Relaxed structures: ScAlP2

In ScAlP2, every Sc atom was replaced by Ga, La or Lu. Each began in the structure of ScAlP2, and the atoms and the lattice relaxed within its symmetry.

LuAlP2 (P3m1), held on the lattice of ScAlP2, relaxed in PBEsol (VASP):
{"group": "P3m1", "cell": {"a": 4.001, "c": 6.616}, "sites": [["Al", "1a", 0, 0, 0.0011], ["Lu", "1b", "1/3", "2/3", 0.5051], ["P", "1a", 0, 0, 0.3508], ["P", "1b", "1/3", "2/3", 0.903]]}
